Computed properties of Sc3SiSe2 (C2/m)

Sc3SiSe2 was built from Sc3SiSe2 (C2/c) by rearranging the Si and Se atoms into a pattern of space group C2/m.

Structure relaxed by r2SCAN in the program VASP. Relaxed separately: PBEsol (VASP) and the machine-learned potential MACE-MPA-0.

Computing times, on virtual CPUs of a shared Intel Xeon server
Method | k-points | One run
r2SCAN (VASP) | 6×6×5 | 3.6 min on 8 CPUs
PBEsol (VASP) | 6×6×5 | 4.1 min on 2 CPUs
mTASK (VASP) | 6×6×5 | 33 min on 4 CPUs
MACE-MPA-0 | n/a | under 1 s on 1 CPU
One run is the wall time to compute the 12-atom cell from scratch, at fixed geometry with those k-points, plus any analysis of its bands, orbitals and charges, which differs between methods.

The density of states is a broadened average over interpolated bands, and can be 20% or more from the value at the Fermi level itself. The k-mesh alone can make changes of about 3% in the density of states, so its trend here is hardly resolved.

The crystal is monoclinic (C2/m). Its primitive cell in POSCAR format:
Sc3SiSe2
1.0
3.3533 -5.7995 0.0182
3.3515 5.8006 0.0156
-2.2664 0.0011 6.3533
Si Se Sc
2 4 6
Direct
0.0868 0.9132 0.75
0.7526 0.2474 0.75
0.9197 0.0803 0.25
0.2559 0.7441 0.25
0.4197 0.5803 0.75
0.5835 0.4165 0.25
0.9964 0.5013 0.5134
0.4987 0.0036 0.9866
0.1537 0.3143 0.986
0.843 0.6594 0.9866
0.6857 0.8463 0.514
0.3406 0.157 0.5134

Method | Formation energy (eV/atom) | Volume per atom (Å³) | Bulk modulus (GPa) | Density of states within 0.4 eV of E_F (states/eV per atom)
r2SCAN | −1.556 | 20.63 | n/a | 0.35
PBEsol | −1.421 | 19.83 | n/a | 0.35
MACE-MPA-0 | −1.365 | 20.63 | 69 | n/a

It has no band gap in r2SCAN, and the states at the Fermi level are mainly Sc d.

At 0 K, MACE-MPA-0 finds no imaginary vibration at the zone centre.